Relaxed structures: AgAlSe2

In AgAlSe2, one Ag atom in 8 was replaced by Be or Lu. All runs used one cell of 32 atoms, in which the atoms and the lattice relaxed.

AgAlSe2 (I-42d), relaxed in rev-vdW-DF2 (CP2K):
{"group": "I-42d", "cell": {"a": 6.055, "c": 10.997}, "sites": [["Ag", "4a", 0, 0, 0], ["Al", "4b", 0, 0, 0.5], ["Se", "8d", 0.2137, 0.75, 0.625]]}

Be substituting for Ag in AgAlSe2 (I-42d), 1 in 8, relaxed in r2SCAN (our DFT code):
{"group": "I-4", "cell": {"a": 8.39, "c": 21.945}, "sites": [["Ag", "2a", 0, 0, 0], ["Ag", "2c", 0, 0.5, 0.25], ["Ag", "2d", 0, 0.5, 0.75], ["Ag", "8g", 0.2411, 0.7517, 0.3772], ["Al", "4e", 0, 0, 0.2444], ["Al", "4f", 0, 0.5, 0.0009], ["Al", "8g", 0.2378, 0.7531, 0.6237], ["Be", "2b", 0, 0, 0.5], ["Se", "8g", 0.0139, 0.7713, 0.6905], ["Se", "8g", 0.017, 0.2698, 0.9368], ["Se", "8g", 0.0197, 0.2361, 0.4454], ["Se", "8g", 0.0213, 0.7621, 0.1829]]}

Be substituting for Ag in AgAlSe2 (I-42d), 1 in 8, relaxed in PBEsol (our DFT code):
{"group": "I-4", "cell": {"a": 8.271, "c": 22.1}, "sites": [["Ag", "2a", 0, 0, 0], ["Ag", "2c", 0, 0.5, 0.25], ["Ag", "2d", 0, 0.5, 0.75], ["Ag", "8g", 0.2402, 0.7527, 0.3779], ["Al", "4e", 0, 0, 0.2441], ["Al", "4f", 0, 0.5, 0.0004], ["Al", "8g", 0.2379, 0.7528, 0.6241], ["Be", "2b", 0, 0, 0.5], ["Se", "8g", 0.0098, 0.7683, 0.6903], ["Se", "8g", 0.0134, 0.2658, 0.9367], ["Se", "8g", 0.017, 0.7581, 0.1828], ["Se", "8g", 0.0172, 0.2347, 0.4453]]}

Lu substituting for Ag in AgAlSe2 (I-42d), 1 in 8, relaxed in r2SCAN (our DFT code):
{"group": "I-4", "cell": {"a": 8.54, "c": 22.101}, "sites": [["Ag", "2a", 0, 0, 0], ["Ag", "2c", 0, 0.5, 0.25], ["Ag", "2d", 0, 0.5, 0.75], ["Ag", "8g", 0.2453, 0.2529, 0.6242], ["Al", "4e", 0, 0, 0.2479], ["Al", "4f", 0, 0.5, 0.5026], ["Al", "8g", 0.2465, 0.2532, 0.8718], ["Lu", "2b", 0, 0, 0.5], ["Se", "8g", 0.0155, 0.767, 0.1866], ["Se", "8g", 0.0163, 0.7696, 0.6894], ["Se", "8g", 0.0215, 0.2673, 0.9368], ["Se", "8g", 0.0216, 0.2684, 0.4361]]}

Lu substituting for Ag in AgAlSe2 (I-42d), 1 in 8, relaxed in PBEsol (our DFT code):
{"group": "I-4", "cell": {"a": 8.411, "c": 22.25}, "sites": [["Ag", "2a", 0, 0, 0], ["Ag", "2c", 0, 0.5, 0.25], ["Ag", "2d", 0, 0.5, 0.75], ["Ag", "8g", 0.2421, 0.25, 0.6224], ["Al", "4e", 0, 0, 0.2477], ["Al", "4f", 0, 0.5, 0.5037], ["Al", "8g", 0.2454, 0.2517, 0.8708], ["Lu", "2b", 0, 0, 0.5], ["Se", "8g", 0.0083, 0.763, 0.1863], ["Se", "8g", 0.0124, 0.766, 0.6894], ["Se", "8g", 0.0179, 0.2624, 0.9365], ["Se", "8g", 0.0206, 0.2686, 0.4359]]}

Lu substituting for Ag in AgAlSe2 (I-42d), 1 in 8, relaxed in rev-vdW-DF2 (CP2K):
{"group": "I-4", "cell": {"a": 8.612, "c": 22.264}, "sites": [["Ag", "2a", 0, 0, 0], ["Ag", "2c", 0, 0.5, 0.25], ["Ag", "2d", 0, 0.5, 0.75], ["Ag", "8g", 0.2439, 0.2507, 0.6232], ["Al", "4e", 0, 0, 0.2477], ["Al", "4f", 0, 0.5, 0.5031], ["Al", "8g", 0.2455, 0.2523, 0.8711], ["Lu", "2b", 0, 0, 0.5], ["Se", "8g", 0.013, 0.766, 0.1864], ["Se", "8g", 0.0155, 0.7689, 0.6895], ["Se", "8g", 0.0207, 0.2659, 0.9366], ["Se", "8g", 0.023, 0.267, 0.4366]]}
